Relaxed structures: K2TlAsCl6

Biaxial strain was applied to K2TlAsCl6 in the (11-20) plane. Positive strain is tensile. Indices refer to the conventional cell of the ordered crystal (R3). The atoms and the rest of the lattice relaxed, so that the only stress is the imposed one.

K2TlAsCl6 (R3), relaxed in optB88-vdW (CP2K):
{"group": "R3", "cell": {"a": 7.608, "c": 18.731}, "sites": [["As", "3a", 0, 0, 0.297], ["Cl", "9b", 0.0271, 0.7484, 0.3789], ["Cl", "9b", 0.0787, 0.3652, 0.8899], ["K", "3a", 0, 0, 0.0018], ["K", "3a", 0, 0, 0.5143], ["Tl", "3a", 0, 0, 0.7877]]}

K2TlAsCl6 (R3), -0.8% biaxial strain in the (11-20) plane, relaxed in HSE06 (our DFT code):
10
Lattice="5.5756 -3.9119 3.8281 0.3329 -7.7652 0.0073 5.5654 -3.905 -3.8063" pbc="T T T"
Cl 6.608 -8.596 -3.021
Cl 3.027 -6.798 -1.195
Cl 5.789 -4.771 -0.797
Tl 9.071 -12.307 0.026
K 5.855 -7.954 0.004
K 11.125 -7.826 0.029
As 3.425 -4.648 0.009
Cl 4.253 -10.339 1.35
Cl 8.423 -7.245 1.765
Cl 4.131 -6.005 1.981

K2TlAsCl6 (R3), -0.8% biaxial strain in the (11-20) plane, relaxed in PBEsol (our DFT code):
10
Lattice="5.4589 -3.8042 3.7765 0.2905 -7.6027 0.0064 5.447 -3.7984 -3.7532" pbc="T T T"
Cl 6.397 -8.377 -3.007
Cl 2.954 -6.652 -1.226
Cl 5.698 -4.633 -0.762
Tl 8.867 -12.026 0.026
K 5.727 -7.778 0.003
As 3.335 -4.524 0.009
K 0.009 -0.044 0.006
Cl 4.096 -10.08 1.377
Cl 8.249 -6.994 1.734
Cl 4.01 -5.901 1.972

K2TlAsCl6 (R3), -0.8% biaxial strain in the (11-20) plane, relaxed in r2SCAN (our DFT code):
10
Lattice="5.4944 -3.8056 3.8273 0.2595 -7.6519 0.0072 5.4804 -3.7991 -3.8" pbc="T T T"
K 5.486 -3.841 -3.794
Cl 6.432 -8.394 -3.025
Cl 2.947 -6.688 -1.21
Cl 5.715 -4.651 -0.792
Tl 8.888 -12.056 0.03
K 5.758 -7.818 0.005
As 3.347 -4.541 0.01
Cl 4.097 -10.122 1.374
Cl 8.275 -7.018 1.763
Cl 4.045 -5.906 1.99

K2TlAsCl6 (R3), -0.8% biaxial strain in the (11-20) plane, relaxed in optB88-vdW (CP2K):
10
Lattice="5.4289 -3.6895 3.8574 0.1552 -7.5633 0.0082 5.4132 -3.6822 -3.8267" pbc="T T T"
Cl 6.272 -8.184 -3.007
Cl 2.837 -6.636 -1.165
Cl 5.641 -4.57 -0.866
Tl 8.665 -11.755 0.034
K 5.673 -7.698 0.008
As 3.264 -4.429 0.011
K 0.018 -0.056 0.004
Cl 3.954 -9.901 1.372
Cl 8.107 -6.813 1.758
Cl 4.034 -5.777 2.021

K2TlAsCl6 (R3), +0.8% biaxial strain in the (11-20) plane, relaxed in HSE06 (our DFT code):
10
Lattice="5.6551 -3.9663 3.7469 0.3382 -7.8904 -0.011 5.6656 -3.9767 -3.773" pbc="T T T"
Cl 6.802 -8.723 -3.037
Cl 3.074 -6.952 -1.206
Cl 5.914 -4.871 -0.813
K 11.652 -15.804 -0.04
Tl 9.159 -12.472 -0.027
K 5.903 -8.012 -0.007
As 3.47 -4.717 -0.008
Cl 4.299 -10.549 1.232
Cl 8.566 -7.418 1.695
Cl 4.201 -6.093 2.01

K2TlAsCl6 (R3), +0.8% biaxial strain in the (11-20) plane, relaxed in PBEsol (our DFT code):
10
Lattice="5.5361 -3.8595 3.6872 0.2951 -7.7253 -0.0067 5.5457 -3.8657 -3.7078" pbc="T T T"
Cl 6.526 -8.513 -3.02
Cl 3.019 -6.756 -1.221
Cl 5.776 -4.725 -0.734
Tl 8.999 -12.239 -0.024
K 5.799 -7.871 -0.002
K 0.325 -7.736 -0.014
As 3.387 -4.605 -0.007
Cl 4.149 -10.254 1.301
Cl 8.404 -7.146 1.623
Cl 4.049 -5.972 1.973

K2TlAsCl6 (R3), +0.8% biaxial strain in the (11-20) plane, relaxed in r2SCAN (our DFT code):
10
Lattice="5.5699 -3.8598 3.7302 0.2636 -7.7753 -0.0085 5.5818 -3.8675 -3.756" pbc="T T T"
Cl 6.563 -8.532 -3.039
Cl 3.011 -6.795 -1.209
Cl 5.792 -4.744 -0.768
Tl 9.022 -12.269 -0.03
K 5.827 -7.913 -0.004
K 0.286 -7.773 -0.015
As 3.401 -4.623 -0.01
Cl 4.15 -10.298 1.287
Cl 8.432 -7.174 1.639
Cl 4.086 -5.974 1.99

K2TlAsCl6 (R3), +0.8% biaxial strain in the (11-20) plane, relaxed in optB88-vdW (CP2K):
10
Lattice="5.5029 -3.7418 3.7565 0.1577 -7.6853 -0.0082 5.5141 -3.7488 -3.7814" pbc="T T T"
Cl 6.4 -8.319 -3.02
Cl 2.896 -6.742 -1.159
Cl 5.718 -4.662 -0.842
Tl 8.796 -11.963 -0.03
K 5.737 -7.793 -0.004
K 0.189 -7.693 -0.014
As 3.318 -4.511 -0.01
Cl 4.008 -10.073 1.281
Cl 8.264 -6.968 1.626
Cl 4.079 -5.843 2.018

K2TlAsCl6 (R3), +1.6% biaxial strain in the (11-20) plane, relaxed in HSE06 (our DFT code):
10
Lattice="5.6954 -3.9934 3.7098 0.3409 -7.9531 -0.0209 5.7151 -4.0127 -3.7593" pbc="T T T"
Cl 6.89 -8.792 -3.042
Cl 3.1 -7.018 -1.201
Cl 5.966 -4.923 -0.819
Tl 9.205 -12.564 -0.052
K 5.939 -8.05 -0.012
As 3.497 -4.758 -0.016
Cl 4.329 -10.649 1.187
Cl 8.639 -7.499 1.644
Cl 4.233 -6.128 2.008
K 6.028 -11.896 3.682

K2TlAsCl6 (R3), +1.6% biaxial strain in the (11-20) plane, relaxed in PBEsol (our DFT code):
10
Lattice="5.5743 -3.8857 3.6378 0.2975 -7.7867 -0.0167 5.5955 -3.9008 -3.6854" pbc="T T T"
Cl 6.594 -8.587 -3.027
Cl 3.053 -6.812 -1.217
Cl 5.816 -4.77 -0.725
Tl 9.061 -12.344 -0.055
K 5.837 -7.918 -0.007
K 0.331 -7.769 -0.03
As 3.415 -4.648 -0.017
Cl 4.174 -10.34 1.254
Cl 8.482 -7.226 1.554
Cl 4.072 -6.004 1.971

K2TlAsCl6 (R3), +1.6% biaxial strain in the (11-20) plane, relaxed in r2SCAN (our DFT code):
10
Lattice="5.6093 -3.8862 3.6812 0.2657 -7.8371 -0.018 5.631 -3.9024 -3.7309" pbc="T T T"
Cl 6.629 -8.602 -3.045
Cl 3.044 -6.851 -1.205
Cl 5.832 -4.79 -0.757
Tl 9.085 -12.375 -0.058
K 5.863 -7.959 -0.007
K 0.296 -7.813 -0.033
As 3.429 -4.665 -0.019
Cl 4.176 -10.386 1.241
Cl 8.511 -7.253 1.575
Cl 4.106 -6.006 1.991

K2TlAsCl6 (R3), +1.6% biaxial strain in the (11-20) plane, relaxed in optB88-vdW (CP2K):
10
Lattice="5.541 -3.7663 3.7024 0.159 -7.7463 -0.02 5.5635 -3.7838 -3.756" pbc="T T T"
Cl 6.465 -8.387 -3.028
Cl 2.927 -6.795 -1.156
Cl 5.758 -4.707 -0.831
Tl 8.858 -12.071 -0.064
K 5.769 -7.838 -0.011
K 0.197 -7.728 -0.032
As 3.345 -4.552 -0.02
Cl 4.034 -10.157 1.228
Cl 8.345 -7.048 1.552
Cl 4.1 -5.873 2.016

K2TlAsCl6 (R3), +1.6% biaxial strain in the (11-20) plane, other dimensions held, relaxed in HSE06 (our DFT code):
10
Lattice="5.7053 -4.003 3.7856 0.3409 -7.9531 0 5.7053 -4.003 -3.7856" pbc="T T T"
Cl 6.903 -8.781 -3.035
Cl 3.086 -7.028 -1.201
Cl 5.986 -4.919 -0.83
Tl 9.195 -12.528 -0.003
K 5.918 -8.027 0.015
As 3.491 -4.747 0.003
Cl 4.335 -10.666 1.232
Cl 8.636 -7.511 1.768
Cl 4.248 -6.15 2.056
K 6.037 -11.931 3.78

K2TlAsCl6 (R3), +1.6% biaxial strain in the (11-20) plane, other dimensions held, relaxed in PBEsol (our DFT code):
10
Lattice="5.5849 -3.8933 3.7313 0.2975 -7.7867 0 5.5849 -3.8933 -3.7313" pbc="T T T"
Cl 6.591 -8.586 -3.034
Cl 3.047 -6.803 -1.217
Cl 5.814 -4.765 -0.732
Tl 9.063 -12.326 -0.005
K 5.838 -7.919 0.011
K 0.312 -7.783 -0.008
As 3.417 -4.645 0.001
Cl 4.186 -10.355 1.325
Cl 8.481 -7.215 1.671
Cl 4.083 -6.019 1.988

K2TlAsCl6 (R3), +1.6% biaxial strain in the (11-20) plane, other dimensions held, relaxed in r2SCAN (our DFT code):
10
Lattice="5.6201 -3.8943 3.7786 0.2657 -7.8371 0 5.6201 -3.8943 -3.7786" pbc="T T T"
Cl 6.627 -8.602 -3.05
Cl 3.038 -6.84 -1.202
Cl 5.83 -4.785 -0.764
Tl 9.087 -12.358 -0.004
K 5.868 -7.962 0.012
K 0.278 -7.828 -0.007
As 3.43 -4.663 0
Cl 4.189 -10.397 1.315
Cl 8.509 -7.242 1.693
Cl 4.118 -6.022 2.007

K2TlAsCl6 (R3), +1.6% biaxial strain in the (11-20) plane, other dimensions held, relaxed in optB88-vdW (CP2K):
10
Lattice="5.5522 -3.775 3.806 0.159 -7.7463 0 5.5522 -3.775 -3.806" pbc="T T T"
Cl 6.461 -8.384 -3.034
Cl 2.923 -6.785 -1.158
Cl 5.756 -4.696 -0.834
Tl 8.864 -12.056 -0.004
K 0.188 -7.758 -0.006
K 5.775 -7.84 0.012
As 3.345 -4.547 0
Cl 4.047 -10.169 1.308
Cl 8.338 -7.034 1.678
Cl 4.101 -5.889 2.037
